Relaxed structures: GeSe

In GeSe, every Ge atom was replaced by Sn or Pb. Each began in the structure of GeSe, and the atoms and the lattice relaxed within its symmetry.

GeSe (P63mc), relaxed in r2SCAN+rVV10 (our DFT code):
{"group": "P6_3mc", "cell": {"a": 3.753, "c": 15.554}, "sites": [["Ge", "2a", 0, 0, 0.0017], ["Ge", "2b", "1/3", "2/3", 0.1264], ["Se", "2b", "1/3", "2/3", 0.4157], ["Se", "2b", "1/3", "2/3", 0.7125]]}

GeSe (P63mc), relaxed in rVV10 (our DFT code):
{"group": "P6_3mc", "cell": {"a": 3.848, "c": 15.851}, "sites": [["Ge", "2a", 0, 0, 0.4954], ["Ge", "2b", "1/3", "2/3", 0.1327], ["Se", "2b", "1/3", "2/3", 0.4093], ["Se", "2b", "1/3", "2/3", 0.7189]]}

GeSe (P63mc), relaxed in optPBE-vdW (VASP):
{"group": "P6_3mc", "cell": {"a": 3.83, "c": 16.209}, "sites": [["Ge", "2a", 0, 0, 0.4986], ["Ge", "2b", "1/3", "2/3", 0.1295], ["Se", "2b", "1/3", "2/3", 0.4144], ["Se", "2b", "1/3", "2/3", 0.7138]]}

GeSe (P63mc), relaxed in LDA (CP2K):
{"group": "P6_3mc", "cell": {"a": 3.715, "c": 15.013}, "sites": [["Ge", "2a", 0, 0, 0.0007], ["Ge", "2b", "1/3", "2/3", 0.1274], ["Se", "2b", "1/3", "2/3", 0.4115], ["Se", "2b", "1/3", "2/3", 0.7167]]}

SnSe (P63mc), relaxed in r2SCAN+rVV10 (our DFT code):
{"group": "P6_3mc", "cell": {"a": 4.043, "c": 16.251}, "sites": [["Se", "2b", "1/3", "2/3", 0.4061], ["Se", "2b", "1/3", "2/3", 0.7221], ["Sn", "2a", 0, 0, 0.4933], ["Sn", "2b", "1/3", "2/3", 0.1348]]}

SnSe (P63mc), relaxed in rVV10 (our DFT code):
{"group": "P6_3mc", "cell": {"a": 4.131, "c": 16.421}, "sites": [["Se", "2b", "1/3", "2/3", 0.3999], ["Se", "2b", "1/3", "2/3", 0.7283], ["Sn", "2a", 0, 0, 0.4881], ["Sn", "2b", "1/3", "2/3", 0.1399]]}

SnSe (P63mc), relaxed in optPBE-vdW (VASP):
{"group": "P6_3mc", "cell": {"a": 4.115, "c": 16.918}, "sites": [["Se", "2b", "1/3", "2/3", 0.4045], ["Se", "2b", "1/3", "2/3", 0.7237], ["Sn", "2a", 0, 0, 0.4902], ["Sn", "2b", "1/3", "2/3", 0.1379]]}

SnSe (P63mc), relaxed in LDA (CP2K):
{"group": "P6_3mc", "cell": {"a": 4.001, "c": 15.555}, "sites": [["Se", "2b", "1/3", "2/3", 0.4014], ["Se", "2b", "1/3", "2/3", 0.7269], ["Sn", "2a", 0, 0, 0.4925], ["Sn", "2b", "1/3", "2/3", 0.1355]]}

PbSe (P63mc), relaxed in rVV10 (our DFT code):
{"group": "P6_3mc", "cell": {"a": 4.22, "c": 17.069}, "sites": [["Pb", "2a", 0, 0, 0.4813], ["Pb", "2b", "1/3", "2/3", 0.1468], ["Se", "2b", "1/3", "2/3", 0.3936], ["Se", "2b", "1/3", "2/3", 0.7347]]}

PbSe (P63mc), relaxed in optPBE-vdW (VASP):
{"group": "P6_3mc", "cell": {"a": 4.201, "c": 17.835}, "sites": [["Pb", "2a", 0, 0, 0.4808], ["Pb", "2b", "1/3", "2/3", 0.1473], ["Se", "2b", "1/3", "2/3", 0.3967], ["Se", "2b", "1/3", "2/3", 0.7315]]}

PbSe (P63mc), relaxed in LDA (CP2K):
{"group": "P6_3mc", "cell": {"a": 4.059, "c": 16.251}, "sites": [["Pb", "2a", 0, 0, 0.4841], ["Pb", "2b", "1/3", "2/3", 0.1439], ["Se", "2b", "1/3", "2/3", 0.3942], ["Se", "2b", "1/3", "2/3", 0.734]]}

SnSe (P63mc), held on the lattice of GeSe, relaxed in r2SCAN+rVV10 (our DFT code):
{"group": "P6_3mc", "cell": {"a": 3.752, "c": 15.523}, "sites": [["Se", "2b", "1/3", "2/3", 0.395], ["Se", "2b", "1/3", "2/3", 0.7334], ["Sn", "2a", 0, 0, 0.4935], ["Sn", "2b", "1/3", "2/3", 0.1344]]}

SnSe (P63mc), held on the lattice of GeSe, relaxed in rVV10 (our DFT code):
{"group": "P6_3mc", "cell": {"a": 3.849, "c": 15.828}, "sites": [["Se", "2b", "1/3", "2/3", 0.3923], ["Se", "2b", "1/3", "2/3", 0.7362], ["Sn", "2a", 0, 0, 0.4898], ["Sn", "2b", "1/3", "2/3", 0.1381]]}

SnSe (P63mc), held on the lattice of GeSe, relaxed in optPBE-vdW (VASP):
{"group": "P6_3mc", "cell": {"a": 3.83, "c": 16.187}, "sites": [["Se", "2b", "1/3", "2/3", 0.3941], ["Se", "2b", "1/3", "2/3", 0.7343], ["Sn", "2a", 0, 0, 0.4901], ["Sn", "2b", "1/3", "2/3", 0.1379]]}

SnSe (P63mc), held on the lattice of GeSe, relaxed in LDA (CP2K):
{"group": "P6_3mc", "cell": {"a": 3.716, "c": 14.967}, "sites": [["Se", "2b", "1/3", "2/3", 0.3915], ["Se", "2b", "1/3", "2/3", 0.7373], ["Sn", "2a", 0, 0, 0.4932], ["Sn", "2b", "1/3", "2/3", 0.1343]]}
